Computed properties of PbGe3Se2Te2 (Fmm2)

This crystal was derived from Pb2SeTe (Pmm2) by replacing 75% of the Pb by Sn in an ordered pattern, then replacing Sn by Ge.

We optimised the atoms and lattice with plane-wave r2SCAN in our DFT code, keeping the symmetry. We then ran the hybrid HSE06 (VASP) on the result. For comparison we relaxed it with PBEsol (our DFT code) and the machine-learned potential PET-OMat-S.

Computing times, on virtual CPUs of a shared Intel Xeon server
Method | k-points | One run
r2SCAN (our DFT code) | 4×4×4 | 2 min on 1 CPU
r2SCAN (GPAW) | 4×4×4 | not given
PBEsol (our DFT code) | 4×4×4 | 62 s on 1 CPU
v2-sregTM (VASP) | 4×4×4 | not given
SCAN (VASP) | 4×4×4 | not given
HSE06 (VASP) | 3×3×3 | not given
HISS (our DFT code) | 3×3×3 | 2.7 min on 1 CPU
PET-OMat-S | n/a | under 1 s on 1 CPU
One run is the wall time to compute the 8-atom cell from scratch, at fixed geometry with those k-points, plus any analysis of its bands, orbitals and charges, which differs between methods. Semilocal runs correct the energies, forces and stresses of HSE06 (VASP) and HISS (our DFT code) for a coarse k-mesh, and a single run's time leaves them out.

Spin-orbit coupling is left out of the properties listed below, though the crystal holds Pb and Te. The HSE06 k-mesh is coarse, which can put its gap about 0.1 eV off.

The crystal is orthorhombic (Fmm2). Its primitive cell in POSCAR format:
PbGe3Se2Te2
1.0
-4.1094 0 -4.6833
4.1094 0 -4.6833
4.1094 -5.9505 0
Se Te Ge Pb
2 2 3 1
Direct
0.5683 0.0501 0.0182
0.0501 0.5683 0.9818
0.2982 0.7862 0.5
0.7862 0.2982 0.5
0.9856 0.9856 0
0.4856 0.4856 0
0.7458 0.7458 0.5
0.2731 0.2731 0.5

Property | Method and value
Band gap (eV) | r2SCAN gives 0.46, HSE06 gives 0.61, PBEsol gives 0.17
Formation energy (eV/atom) | r2SCAN gives −0.155, PBEsol gives −0.164, PET-OMat-S gives −0.192
Volume per atom (Å³) | r2SCAN gives 28.63, PBEsol gives 26.79, PET-OMat-S gives 29.06
Harmonic-mean electron mass (m_e) | r2SCAN gives 0.233, HSE06 gives 0.197
Harmonic-mean hole mass (m_e) | HSE06 gives 0.15

In r2SCAN the gap is indirect; the valence edge is mainly Te p; the conduction edge is mainly Ge p and Pb p.

At 0 K, PET-OMat-S finds a vibration that is very soft or unstable.